Relaxed structures: HfZr3Pd2

Films of HfZr3Pd2 with (110) faces were cut to different thicknesses. Each has the bulk's composition, and bare surfaces. The in-plane lattice was held at the bulk's, and all atoms relaxed.

The (110) surface of HfZr3Pd2 (P4mm), 4.7 Å film, relaxed in r2SCAN (VASP):
12
Lattice="10.8104 0 0 0 4.6894 0 0 0 15.3256" pbc="T T F"
Pd 1.557 0 6.341
Zr 5.383 0 6.605
Zr 8.849 0 6.555
Hf 0.138 2.345 6.682
Zr 3.218 2.345 6.674
Pd 7.167 2.345 6.722
Hf 0.138 0 8.644
Pd 7.167 0 8.603
Zr 3.218 0 8.652
Zr 5.383 2.345 8.721
Zr 8.849 2.345 8.77
Pd 1.557 2.345 8.985

The (110) surface of HfZr3Pd2 (P4mm), 4.7 Å film, relaxed in PBEsol (VASP):
12
Lattice="10.6229 0 0 0 4.6625 0 0 0 15.3256" pbc="T T F"
Pd 1.545 0 6.328
Zr 5.287 0 6.6
Zr 8.69 0 6.553
Hf 0.132 2.331 6.691
Zr 3.164 2.331 6.687
Pd 7.037 2.331 6.715
Hf 0.132 0 8.635
Zr 3.164 0 8.639
Pd 7.037 0 8.611
Zr 5.287 2.331 8.726
Zr 8.69 2.331 8.773
Pd 1.545 2.331 8.997

The (110) surface of HfZr3Pd2 (P4mm), 7.0 Å film, relaxed in r2SCAN (VASP):
18
Lattice="10.8104 0 0 0 4.6894 0 0 0 17.6511" pbc="T T F"
Zr 5.496 0 6.441
Pd 1.587 0 6.589
Zr 8.72 0 6.579
Hf 0.055 2.345 6.55
Pd 7.105 2.345 6.551
Zr 3.292 2.345 6.752
Hf 0.017 0 8.826
Zr 3.536 0 8.826
Pd 7.004 0 8.826
Pd 1.431 2.345 8.826
Zr 5.545 2.345 8.826
Zr 8.89 2.345 8.826
Zr 3.292 2.345 10.9
Pd 1.587 0 11.062
Zr 8.72 0 11.072
Hf 0.055 2.345 11.101
Pd 7.105 2.345 11.1
Zr 5.496 0 11.21

The (110) surface of HfZr3Pd2 (P4mm), 7.0 Å film, relaxed in PBEsol (VASP):
18
Lattice="10.6229 0 0 0 4.6625 0 0 0 17.6511" pbc="T T F"
Zr 5.392 0 6.455
Pd 6.986 2.331 6.543
Pd 1.563 0 6.599
Zr 8.567 0 6.576
Hf 0.045 2.331 6.552
Zr 3.247 2.331 6.769
Hf 0.005 0 8.826
Zr 3.469 0 8.826
Pd 6.905 0 8.826
Pd 1.403 2.331 8.826
Zr 5.461 2.331 8.826
Zr 8.723 2.331 8.826
Zr 3.247 2.331 10.882
Pd 1.563 0 11.052
Zr 8.567 0 11.075
Hf 0.045 2.331 11.099
Pd 6.986 2.331 11.108
Zr 5.392 0 11.196

The (110) surface of HfZr3Pd2 (P4mm), 9.3 Å film, relaxed in r2SCAN (VASP):
24
Lattice="10.8104 0 0 0 4.6894 0 0 0 19.9767" pbc="T T F"
Pd 1.597 0 6.547
Zr 5.471 0 6.518
Zr 8.753 0 6.543
Hf 0.093 2.345 6.631
Zr 3.279 2.345 6.555
Pd 7.096 2.345 6.566
Pd 7.08 0 8.7
Zr 3.408 0 8.774
Hf 10.795 0 8.799
Pd 1.632 2.345 8.816
Zr 5.4 2.345 8.784
Zr 8.83 2.345 8.805
Pd 1.632 0 11.161
Zr 5.4 0 11.193
Zr 8.83 0 11.172
Zr 3.408 2.345 11.203
Hf 10.795 2.345 11.178
Pd 7.08 2.345 11.276
Hf 0.093 0 13.345
Zr 3.279 0 13.422
Pd 7.096 0 13.411
Pd 1.597 2.345 13.43
Zr 8.753 2.345 13.434
Zr 5.471 2.345 13.458

The (110) surface of HfZr3Pd2 (P4mm), 9.3 Å film, relaxed in PBEsol (VASP):
24
Lattice="10.6229 0 0 0 4.6625 0 0 0 19.9767" pbc="T T F"
Pd 1.587 0 6.539
Zr 5.375 0 6.539
Zr 8.59 0 6.573
Hf 0.095 2.331 6.65
Zr 3.233 2.331 6.554
Pd 6.963 2.331 6.58
Zr 3.339 0 8.767
Pd 6.941 0 8.797
Hf 10.616 0 8.794
Zr 5.291 2.331 8.783
Zr 8.675 2.331 8.809
Pd 1.627 2.331 8.879
Pd 1.627 0 11.098
Zr 5.291 0 11.193
Zr 8.675 0 11.168
Zr 3.339 2.331 11.21
Pd 6.941 2.331 11.18
Hf 10.616 2.331 11.183
Hf 0.095 0 13.327
Zr 3.233 0 13.422
Pd 6.963 0 13.397
Pd 1.587 2.331 13.438
Zr 5.375 2.331 13.437
Zr 8.59 2.331 13.404
